Relaxed structures: Ni2HfGe2

Films of Ni2HfGe2 with (100) faces were cut to different thicknesses. Each has the bulk's composition, and bare surfaces. Indices refer to the conventional cell of the ordered crystal (I4/mmm). The in-plane lattice was held at the bulk's, and all atoms relaxed.

Ni2HfGe2 (I4/mmm), relaxed in r2SCAN+rVV10:
{"group": "I4/mmm", "cell": {"a": 3.798, "c": 9.915}, "sites": [["Ge", "4e", 0, 0, 0.3797], ["Hf", "2a", 0, 0, 0], ["Ni", "4d", 0, 0.5, 0.25]]}

The (100) surface of Ni2HfGe2 (I4/mmm), 3.8 Å film, relaxed in r2SCAN:
10
Lattice="9.9331 0 0 0 3.8131 0 0 0 14.8976" pbc="T T F"
Ge 1.415 1.907 6.116
Ge 8.518 1.907 6.116
Ni 2.542 0 6.658
Ni 7.391 0 6.658
Hf 4.967 1.907 7.353
Hf 0 0 7.545
Ni 2.424 1.907 8.239
Ni 7.509 1.907 8.239
Ge 3.551 0 8.782
Ge 6.382 0 8.782

The (100) surface of Ni2HfGe2 (I4/mmm), 3.8 Å film, relaxed in PBEsol:
10
Lattice="9.9145 0 0 0 3.7952 0 0 0 14.8976" pbc="T T F"
Ge 1.427 1.898 6.095
Ge 8.487 1.898 6.095
Ni 2.575 0 6.659
Ni 7.34 0 6.659
Hf 4.957 1.898 7.363
Hf 0 0 7.535
Ni 2.383 1.898 8.238
Ni 7.532 1.898 8.238
Ge 3.53 0 8.803
Ge 6.384 0 8.803

The (100) surface of Ni2HfGe2 (I4/mmm), 3.8 Å film, relaxed in r2SCAN+rVV10:
10
Lattice="9.9142 0 0 0 3.7986 0 0 0 14.8976" pbc="T T F"
Ge 1.424 1.899 6.107
Ge 8.49 1.899 6.107
Ni 2.561 0 6.655
Ni 7.353 0 6.655
Hf 4.957 1.899 7.351
Hf 0 0 7.546
Ni 2.396 1.899 8.242
Ni 7.519 1.899 8.242
Ge 3.533 0 8.791
Ge 6.381 0 8.791

The (100) surface of Ni2HfGe2 (I4/mmm), 5.7 Å film, relaxed in r2SCAN:
15
Lattice="9.9331 0 0 0 3.8131 0 0 0 16.7952" pbc="T T F"
Ge 1.233 1.907 6.16
Ge 8.7 1.907 6.16
Ni 2.367 0 6.607
Ni 7.566 0 6.607
Hf 4.967 1.907 6.873
Hf 0 0 8.398
Ge 3.681 0 8.398
Ge 6.252 0 8.398
Ni 2.19 1.907 8.398
Ni 7.743 1.907 8.398
Hf 4.967 1.907 9.923
Ni 2.367 0 10.188
Ni 7.566 0 10.188
Ge 1.233 1.907 10.635
Ge 8.7 1.907 10.635

The (100) surface of Ni2HfGe2 (I4/mmm), 5.7 Å film, relaxed in PBEsol:
15
Lattice="9.9145 0 0 0 3.7952 0 0 0 16.7952" pbc="T T F"
Ge 1.233 1.898 6.167
Ge 8.681 1.898 6.167
Ni 2.381 0 6.602
Ni 7.534 0 6.602
Hf 4.957 1.898 6.869
Hf 0 0 8.398
Ge 3.681 0 8.398
Ge 6.233 0 8.398
Ni 2.191 1.898 8.398
Ni 7.724 1.898 8.398
Hf 4.957 1.898 9.926
Ni 2.381 0 10.193
Ni 7.534 0 10.193
Ge 1.233 1.898 10.628
Ge 8.681 1.898 10.628

The (100) surface of Ni2HfGe2 (I4/mmm), 5.7 Å film, relaxed in r2SCAN+rVV10:
15
Lattice="9.9142 0 0 0 3.7986 0 0 0 16.7952" pbc="T T F"
Ge 1.233 1.899 6.166
Ge 8.682 1.899 6.166
Ni 2.376 0 6.605
Ni 7.539 0 6.605
Hf 4.957 1.899 6.864
Hf 0 0 8.398
Ge 3.678 0 8.398
Ge 6.237 0 8.398
Ni 2.186 1.899 8.398
Ni 7.728 1.899 8.398
Hf 4.957 1.899 9.931
Ni 2.376 0 10.19
Ni 7.539 0 10.19
Ge 1.233 1.899 10.63
Ge 8.682 1.899 10.63

The (100) surface of Ni2HfGe2 (I4/mmm), 7.6 Å film, relaxed in r2SCAN:
20
Lattice="9.9331 0 0 0 3.8131 0 0 0 18.6927" pbc="T T F"
Ge 1.255 1.907 6.152
Ge 8.678 1.907 6.152
Ni 2.458 0 6.581
Ni 7.475 0 6.581
Hf 4.967 1.907 6.901
Hf 0 0 8.209
Ni 2.397 1.907 8.252
Ni 7.536 1.907 8.252
Ge 3.742 0 8.501
Ge 6.191 0 8.501
Ge 1.224 1.907 10.192
Ge 8.709 1.907 10.192
Ni 2.57 0 10.441
Ni 7.364 0 10.441
Hf 4.967 1.907 10.484
Hf 0 0 11.792
Ni 2.509 1.907 12.112
Ni 7.424 1.907 12.112
Ge 3.711 0 12.541
Ge 6.222 0 12.541

The (100) surface of Ni2HfGe2 (I4/mmm), 7.6 Å film, relaxed in PBEsol:
20
Lattice="9.9145 0 0 0 3.7952 0 0 0 18.6927" pbc="T T F"
Ge 1.255 1.898 6.158
Ge 8.66 1.898 6.158
Ni 2.472 0 6.581
Ni 7.442 0 6.581
Hf 4.957 1.898 6.9
Hf 0 0 8.225
Ni 2.396 1.898 8.251
Ni 7.519 1.898 8.251
Ge 3.738 0 8.509
Ge 6.177 0 8.509
Ge 1.219 1.898 10.184
Ge 8.695 1.898 10.184
Ni 2.562 0 10.442
Ni 7.353 0 10.442
Hf 4.957 1.898 10.468
Hf 0 0 11.793
Ni 2.485 1.898 12.112
Ni 7.429 1.898 12.112
Ge 3.702 0 12.535
Ge 6.212 0 12.535

The (100) surface of Ni2HfGe2 (I4/mmm), 7.6 Å film, relaxed in r2SCAN+rVV10:
20
Lattice="9.9142 0 0 0 3.7986 0 0 0 18.6927" pbc="T T F"
Ge 1.255 1.899 6.157
Ge 8.66 1.899 6.157
Ni 2.465 0 6.582
Ni 7.449 0 6.582
Hf 4.957 1.899 6.891
Hf 0 0 8.218
Ni 2.391 1.899 8.255
Ni 7.523 1.899 8.255
Ge 3.738 0 8.504
Ge 6.177 0 8.504
Ge 1.219 1.899 10.189
Ge 8.695 1.899 10.189
Ni 2.566 0 10.438
Ni 7.348 0 10.438
Hf 4.957 1.899 10.474
Hf 0 0 11.801
Ni 2.492 1.899 12.11
Ni 7.422 1.899 12.11
Ge 3.703 0 12.536
Ge 6.212 0 12.536
